Computed properties of TaNb2Pt3Al6 (Cmmm)

TaNb2Pt3Al6 was built from NbCoAl2 (P4/mmm) by replacing Co by Pt, then replacing 33.3% of the Nb by Ta in an ordered pattern.

How was it computed?
The geometry is from r2SCAN (our DFT code, 500 eV cutoff) under symmetry constraints. Values from the hybrid HSE06 (our DFT code), PBEsol (our DFT code) and the machine-learned potential PET-OMat-S follow a separate relaxation.

Computing times, on virtual CPUs of a shared AMD EPYC server
Method | k-points | One run
r2SCAN (our DFT code) | 8×8×4 | 77 s on 1 CPU
r2SCAN (VASP) | 8×8×4 | not given
PBEsol (our DFT code) | 8×8×4 | 64 s on 1 CPU
MS2 (VASP) | 8×8×4 | not given
HISS (our DFT code) | 8×8×4 | 53 s on 8 CPUs
HSE06 (our DFT code) | 8×8×4 | 51 s on 8 CPUs
PET-OMat-S | n/a | under 1 s on 1 CPU
One run is the wall time to compute the 12-atom cell from scratch, at fixed geometry with those k-points, plus any analysis of its bands, orbitals and charges, which differs between methods.

HSE06 tends to make a metal's bands too wide and its moments too large, so a GGA is often nearer to measurement. The density of states is a broadened average over interpolated bands, and can be 20% or more from the value at the Fermi level itself.

Where are the atoms?
The crystal is orthorhombic (Cmmm). Its primitive cell in extended XYZ format, in Å:
12
Lattice="0 4.1022 0 0 -2.0511 6.1297 7.3985 0 0" pbc="T T T"
Al 2.023 2.051 0
Al 2.02 2.051 4.09
Al 2.02 0 2.04
Al 5.376 2.051 0
Al 5.378 2.051 4.09
Al 5.378 0 2.04
Pt 3.699 0 0
Pt 3.699 0 4.085
Pt 3.699 2.051 2.045
Ta 0 0 0
Nb 0 0 4.106
Nb 0 2.051 2.023

What is known of its stability?
At 0 K, r2SCAN finds it unstable, with imaginary vibration at the zone centre (down to 56i cm⁻¹), though SOGGA in the program VASP finds no imaginary vibration at the zone centre.

What does the calculation predict?
Method | Formation energy (eV/atom) | Volume per atom (Å³) | Bulk modulus (GPa) | Density of states within 0.4 eV of E_F (states/eV per atom)
r2SCAN | −0.675 | 15.50 | n/a | 0.42
HSE06 | −0.742 | 15.45 | n/a | 0.35
PBEsol | −0.618 | 15.33 | n/a | 0.45
PET-OMat-S | −0.620 | 15.76 | 159 | n/a

It has no band gap in r2SCAN. It has none in HISS or HSE06 either.